Relaxed structures: Nb2Ru4CuAl3

Biaxial strain was applied to Nb2Ru4CuAl3 in the (010) plane. Positive strain is tensile. Indices refer to the conventional cell of the ordered crystal (Amm2). The atoms and the rest of the lattice relaxed, so that the only stress is the imposed one.

Nb2Ru4CuAl3 (Amm2), relaxed in r2SCAN (VASP):
{"group": "Amm2", "cell": {"a": 3.089, "b": 4.273, "c": 21.691}, "sites": [["Al", "2a", 0, 0, 0.006], ["Al", "2a", 0, 0, 0.1958], ["Al", "2a", 0, 0, 0.5996], ["Cu", "2b", 0.5, 0, 0.6927], ["Nb", "2a", 0, 0, 0.4063], ["Nb", "2a", 0, 0, 0.7968], ["Ru", "2b", 0.5, 0, 0.101], ["Ru", "2b", 0.5, 0, 0.298], ["Ru", "2b", 0.5, 0, 0.502], ["Ru", "2b", 0.5, 0, 0.9019]]}

Nb2Ru4CuAl3 (Amm2), relaxed in PBEsol (VASP):
{"group": "Amm2", "cell": {"a": 3.073, "b": 4.256, "c": 21.601}, "sites": [["Al", "2a", 0, 0, 0.0055], ["Al", "2a", 0, 0, 0.1961], ["Al", "2a", 0, 0, 0.5995], ["Cu", "2b", 0.5, 0, 0.6932], ["Nb", "2a", 0, 0, 0.4058], ["Nb", "2a", 0, 0, 0.7974], ["Ru", "2b", 0.5, 0, 0.101], ["Ru", "2b", 0.5, 0, 0.2979], ["Ru", "2b", 0.5, 0, 0.5018], ["Ru", "2b", 0.5, 0, 0.9018]]}

Nb2Ru4CuAl3 (Amm2), relaxed in LDA (SIESTA):
{"group": "Amm2", "cell": {"a": 3.059, "b": 4.232, "c": 21.478}, "sites": [["Al", "2a", 0, 0, 0.0057], ["Al", "2a", 0, 0, 0.1958], ["Al", "2a", 0, 0, 0.6], ["Cu", "2b", 0.5, 0, 0.6935], ["Nb", "2a", 0, 0, 0.4056], ["Nb", "2a", 0, 0, 0.7971], ["Ru", "2b", 0.5, 0, 0.1011], ["Ru", "2b", 0.5, 0, 0.2973], ["Ru", "2b", 0.5, 0, 0.5021], ["Ru", "2b", 0.5, 0, 0.9019]]}

Nb2Ru4CuAl3 (Amm2), -1.6% biaxial strain in the (010) plane, relaxed in r2SCAN (VASP):
{"group": "Amm2", "cell": {"a": 3.039, "b": 4.334, "c": 21.343}, "sites": [["Al", "2a", 0, 0, 0.0055], ["Al", "2a", 0, 0, 0.196], ["Al", "2a", 0, 0, 0.5999], ["Cu", "2b", 0.5, 0, 0.6926], ["Nb", "2a", 0, 0, 0.4059], ["Nb", "2a", 0, 0, 0.7969], ["Ru", "2b", 0.5, 0, 0.1009], ["Ru", "2b", 0.5, 0, 0.2975], ["Ru", "2b", 0.5, 0, 0.5026], ["Ru", "2b", 0.5, 0, 0.9023]]}

Nb2Ru4CuAl3 (Amm2), -1.6% biaxial strain in the (010) plane, relaxed in PBEsol (VASP):
{"group": "Amm2", "cell": {"a": 3.024, "b": 4.318, "c": 21.255}, "sites": [["Al", "2a", 0, 0, 0.005], ["Al", "2a", 0, 0, 0.1963], ["Al", "2a", 0, 0, 0.5999], ["Cu", "2b", 0.5, 0, 0.6931], ["Nb", "2a", 0, 0, 0.4053], ["Nb", "2a", 0, 0, 0.7975], ["Ru", "2b", 0.5, 0, 0.1009], ["Ru", "2b", 0.5, 0, 0.2974], ["Ru", "2b", 0.5, 0, 0.5024], ["Ru", "2b", 0.5, 0, 0.9022]]}

Nb2Ru4CuAl3 (Amm2), -1.6% biaxial strain in the (010) plane, relaxed in LDA (SIESTA):
{"group": "Amm2", "cell": {"a": 3.01, "b": 4.294, "c": 21.135}, "sites": [["Al", "2a", 0, 0, 0.0053], ["Al", "2a", 0, 0, 0.1959], ["Al", "2a", 0, 0, 0.6002], ["Cu", "2b", 0.5, 0, 0.6934], ["Nb", "2a", 0, 0, 0.4051], ["Nb", "2a", 0, 0, 0.7973], ["Ru", "2b", 0.5, 0, 0.101], ["Ru", "2b", 0.5, 0, 0.2967], ["Ru", "2b", 0.5, 0, 0.5026], ["Ru", "2b", 0.5, 0, 0.9024]]}

Nb2Ru4CuAl3 (Amm2), -0.8% biaxial strain in the (010) plane, relaxed in r2SCAN (VASP):
{"group": "Amm2", "cell": {"a": 3.064, "b": 4.303, "c": 21.517}, "sites": [["Al", "2a", 0, 0, 0.0057], ["Al", "2a", 0, 0, 0.1959], ["Al", "2a", 0, 0, 0.5997], ["Cu", "2b", 0.5, 0, 0.6927], ["Nb", "2a", 0, 0, 0.4061], ["Nb", "2a", 0, 0, 0.7969], ["Ru", "2b", 0.5, 0, 0.101], ["Ru", "2b", 0.5, 0, 0.2977], ["Ru", "2b", 0.5, 0, 0.5023], ["Ru", "2b", 0.5, 0, 0.9021]]}

Nb2Ru4CuAl3 (Amm2), -0.8% biaxial strain in the (010) plane, relaxed in PBEsol (VASP):
{"group": "Amm2", "cell": {"a": 3.048, "b": 4.287, "c": 21.427}, "sites": [["Al", "2a", 0, 0, 0.0053], ["Al", "2a", 0, 0, 0.1962], ["Al", "2a", 0, 0, 0.5997], ["Cu", "2b", 0.5, 0, 0.6932], ["Nb", "2a", 0, 0, 0.4056], ["Nb", "2a", 0, 0, 0.7974], ["Ru", "2b", 0.5, 0, 0.1009], ["Ru", "2b", 0.5, 0, 0.2977], ["Ru", "2b", 0.5, 0, 0.5021], ["Ru", "2b", 0.5, 0, 0.902]]}

Nb2Ru4CuAl3 (Amm2), -0.8% biaxial strain in the (010) plane, relaxed in LDA (SIESTA):
{"group": "Amm2", "cell": {"a": 3.034, "b": 4.263, "c": 21.307}, "sites": [["Al", "2a", 0, 0, 0.0055], ["Al", "2a", 0, 0, 0.1958], ["Al", "2a", 0, 0, 0.6001], ["Cu", "2b", 0.5, 0, 0.6934], ["Nb", "2a", 0, 0, 0.4054], ["Nb", "2a", 0, 0, 0.7972], ["Ru", "2b", 0.5, 0, 0.101], ["Ru", "2b", 0.5, 0, 0.297], ["Ru", "2b", 0.5, 0, 0.5024], ["Ru", "2b", 0.5, 0, 0.9022]]}

Nb2Ru4CuAl3 (Amm2), +0.8% biaxial strain in the (010) plane, relaxed in r2SCAN (VASP):
{"group": "Amm2", "cell": {"a": 3.113, "b": 4.242, "c": 21.864}, "sites": [["Al", "2a", 0, 0, 0.0063], ["Al", "2a", 0, 0, 0.1956], ["Al", "2a", 0, 0, 0.5994], ["Cu", "2b", 0.5, 0, 0.6927], ["Nb", "2a", 0, 0, 0.4065], ["Nb", "2a", 0, 0, 0.7968], ["Ru", "2b", 0.5, 0, 0.1011], ["Ru", "2b", 0.5, 0, 0.2982], ["Ru", "2b", 0.5, 0, 0.5017], ["Ru", "2b", 0.5, 0, 0.9016]]}

Nb2Ru4CuAl3 (Amm2), +0.8% biaxial strain in the (010) plane, relaxed in PBEsol (VASP):
{"group": "Amm2", "cell": {"a": 3.097, "b": 4.225, "c": 21.773}, "sites": [["Al", "2a", 0, 0, 0.0058], ["Al", "2a", 0, 0, 0.196], ["Al", "2a", 0, 0, 0.5994], ["Cu", "2b", 0.5, 0, 0.6933], ["Nb", "2a", 0, 0, 0.406], ["Nb", "2a", 0, 0, 0.7973], ["Ru", "2b", 0.5, 0, 0.101], ["Ru", "2b", 0.5, 0, 0.2981], ["Ru", "2b", 0.5, 0, 0.5015], ["Ru", "2b", 0.5, 0, 0.9016]]}

Nb2Ru4CuAl3 (Amm2), +0.8% biaxial strain in the (010) plane, relaxed in LDA (SIESTA):
{"group": "Amm2", "cell": {"a": 3.083, "b": 4.201, "c": 21.651}, "sites": [["Al", "2a", 0, 0, 0.006], ["Al", "2a", 0, 0, 0.1957], ["Al", "2a", 0, 0, 0.5998], ["Cu", "2b", 0.5, 0, 0.6936], ["Nb", "2a", 0, 0, 0.4058], ["Nb", "2a", 0, 0, 0.7971], ["Ru", "2b", 0.5, 0, 0.1012], ["Ru", "2b", 0.5, 0, 0.2975], ["Ru", "2b", 0.5, 0, 0.5017], ["Ru", "2b", 0.5, 0, 0.9016]]}

Nb2Ru4CuAl3 (Amm2), +1.6% biaxial strain in the (010) plane, relaxed in r2SCAN (VASP) (doubtful):
{"group": "Amm2", "cell": {"a": 3.138, "b": 4.21, "c": 22.038}, "sites": [["Al", "2a", 0, 0, 0.0067], ["Al", "2a", 0, 0, 0.1955], ["Al", "2a", 0, 0, 0.5992], ["Cu", "2b", 0.5, 0, 0.6928], ["Nb", "2a", 0, 0, 0.4068], ["Nb", "2a", 0, 0, 0.7967], ["Ru", "2b", 0.5, 0, 0.1012], ["Ru", "2b", 0.5, 0, 0.2985], ["Ru", "2b", 0.5, 0, 0.5013], ["Ru", "2b", 0.5, 0, 0.9014]]}

Nb2Ru4CuAl3 (Amm2), +1.6% biaxial strain in the (010) plane, relaxed in PBEsol (VASP):
{"group": "Amm2", "cell": {"a": 3.122, "b": 4.192, "c": 21.946}, "sites": [["Al", "2a", 0, 0, 0.0061], ["Al", "2a", 0, 0, 0.1959], ["Al", "2a", 0, 0, 0.5992], ["Cu", "2b", 0.5, 0, 0.6934], ["Nb", "2a", 0, 0, 0.4061], ["Nb", "2a", 0, 0, 0.7973], ["Ru", "2b", 0.5, 0, 0.1011], ["Ru", "2b", 0.5, 0, 0.2983], ["Ru", "2b", 0.5, 0, 0.5012], ["Ru", "2b", 0.5, 0, 0.9014]]}

Nb2Ru4CuAl3 (Amm2), +1.6% biaxial strain in the (010) plane, relaxed in LDA (SIESTA):
{"group": "Amm2", "cell": {"a": 3.108, "b": 4.169, "c": 21.822}, "sites": [["Al", "2a", 0, 0, 0.0063], ["Al", "2a", 0, 0, 0.1956], ["Al", "2a", 0, 0, 0.5997], ["Cu", "2b", 0.5, 0, 0.6937], ["Nb", "2a", 0, 0, 0.406], ["Nb", "2a", 0, 0, 0.797], ["Ru", "2b", 0.5, 0, 0.1013], ["Ru", "2b", 0.5, 0, 0.2977], ["Ru", "2b", 0.5, 0, 0.5014], ["Ru", "2b", 0.5, 0, 0.9014]]}

Nb2Ru4CuAl3 (Amm2), +1.6% biaxial strain in the (010) plane, other dimensions held, relaxed in r2SCAN (VASP):
{"group": "Amm2", "cell": {"a": 3.138, "b": 4.273, "c": 22.038}, "sites": [["Al", "2a", 0, 0, 0.0063], ["Al", "2a", 0, 0, 0.1957], ["Al", "2a", 0, 0, 0.5991], ["Cu", "2b", 0.5, 0, 0.6926], ["Nb", "2a", 0, 0, 0.407], ["Nb", "2a", 0, 0, 0.797], ["Ru", "2b", 0.5, 0, 0.1008], ["Ru", "2b", 0.5, 0, 0.2991], ["Ru", "2b", 0.5, 0, 0.5011], ["Ru", "2b", 0.5, 0, 0.9012]]}

Nb2Ru4CuAl3 (Amm2), +1.6% biaxial strain in the (010) plane, other dimensions held, relaxed in PBEsol (VASP):
{"group": "Amm2", "cell": {"a": 3.122, "b": 4.256, "c": 21.946}, "sites": [["Al", "2a", 0, 0, 0.0057], ["Al", "2a", 0, 0, 0.1961], ["Al", "2a", 0, 0, 0.599], ["Cu", "2b", 0.5, 0, 0.6933], ["Nb", "2a", 0, 0, 0.4063], ["Nb", "2a", 0, 0, 0.7977], ["Ru", "2b", 0.5, 0, 0.1008], ["Ru", "2b", 0.5, 0, 0.2989], ["Ru", "2b", 0.5, 0, 0.501], ["Ru", "2b", 0.5, 0, 0.9012]]}

Nb2Ru4CuAl3 (Amm2), +1.6% biaxial strain in the (010) plane, other dimensions held, relaxed in LDA (SIESTA):
{"group": "Amm2", "cell": {"a": 3.108, "b": 4.232, "c": 21.822}, "sites": [["Al", "2a", 0, 0, 0.0059], ["Al", "2a", 0, 0, 0.1958], ["Al", "2a", 0, 0, 0.5995], ["Cu", "2b", 0.5, 0, 0.6936], ["Nb", "2a", 0, 0, 0.4061], ["Nb", "2a", 0, 0, 0.7974], ["Ru", "2b", 0.5, 0, 0.1009], ["Ru", "2b", 0.5, 0, 0.2983], ["Ru", "2b", 0.5, 0, 0.5012], ["Ru", "2b", 0.5, 0, 0.9012]]}
